Relaxed structures: MnPd2

In MnPd2, every Pd atom was replaced by Ni, Ag or Pt. Each began in the structure of MnPd2, and the atoms and the lattice relaxed within its symmetry.

MnPd2 (Pnma), spin-polarized, relaxed in PBEsol (VASP):
{"group": "Pnma", "cell": {"a": 5.397, "b": 3.931, "c": 8.04}, "sites": [["Mn", "4c", 0.1371, 0.25, 0.9113], ["Pd", "4c", 0.1008, 0.25, 0.2407], ["Pd", "4c", 0.1365, 0.25, 0.579]]}

MnNi2 (Pnma), spin-polarized, relaxed in PBEsol (VASP):
{"group": "Pnma", "cell": {"a": 4.969, "b": 3.509, "c": 7.431}, "sites": [["Mn", "4c", 0.1236, 0.25, 0.9177], ["Ni", "4c", 0.1202, 0.25, 0.5841], ["Ni", "4c", 0.1236, 0.25, 0.2504]]}

MnNi2 (Pnma), held on the lattice of MnPd2, spin-polarized, relaxed in PBEsol (VASP):
{"group": "Pnma", "cell": {"a": 5.397, "b": 3.93, "c": 8.041}, "sites": [["Mn", "4c", 0.1365, 0.25, 0.9083], ["Ni", "4c", 0.1115, 0.25, 0.2525], ["Ni", "4c", 0.1199, 0.25, 0.5803]]}
